Crystal record: C16H8F2N2S2 (P21/c)

C16H8F2N2S2 was modelled from C16H8F2N2O2 (P21/c) by replacing O by S.

How was it computed?
Structure relaxed by rVV10 in our DFT code. Also run on that structure: the hybrid HSE06+D3(BJ) (our DFT code). Relaxed separately: r2SCAN+D3(BJ) (our DFT code).

Computing times, on virtual CPUs of a shared AMD EPYC server
Method | k-points | One run
rVV10 (our DFT code) | 4×6×3 | 2.5 min on 2 CPUs
r2SCAN+D3(BJ) (our DFT code) | 4×6×3 | 93 s on 2 CPUs
PBEsol0 (VASP) | 3×3×2 | not given
HSE06+D3(BJ) (our DFT code) | 4×6×3 | 2.2 min on 16 CPUs
One run is the wall time to compute the 60-atom cell from scratch, at fixed geometry with those k-points, plus any analysis of its bands, orbitals and charges, which differs between methods.

The formation energy's elemental references include diamond-cubic C and the S8 molecule.

What does the calculation predict?
Property | rVV10 | HSE06+D3(BJ) | r2SCAN+D3(BJ)
Band gap (eV) | 0.37 | 0.85 | 0.56
Formation energy (eV/atom) | −0.171 | n/a | −0.145
Volume per atom (Å³) | 11.15 | n/a | 11.26
Harmonic-mean electron mass (m_e) | 2.188 | 2.212 | 2.362

In rVV10 the gap is indirect; the valence edge is mainly S p and C p; the conduction edge is mainly C p and S p. The hybrid PBEsol0 in the program VASP disagrees on the band gap, giving 1.47 eV.

Where are the atoms?
The crystal is monoclinic, P21/c (No. 14), with a = 8.065 Å, b = 6.064 Å, c = 14.046 Å, β = 103.1°. Its sites are H 4e (0.400, 0.336, 0.3462), 4e (0.228, 0.568, 0.1555), 4e (0.077, 0.867, 0.0452), 4e (0.190, 0.955, 0.2920); C 4e (0.448, 0.407, 0.4982), 4e (0.394, 0.202, 0.0790), 4e (0.295, 0.390, 0.0359), 4e (0.219, 0.564, 0.0770), 4e (0.136, 0.730, 0.0161), 4e (0.873, 0.285, 0.0846), 4e (0.801, 0.453, 0.1294), 4e (0.287, 0.114, 0.4336); N 4e (0.377, 0.295, 0.4131); S 4e (0.435, 0.120, 0.1960); F 4e (0.042, 0.621, 0.3567).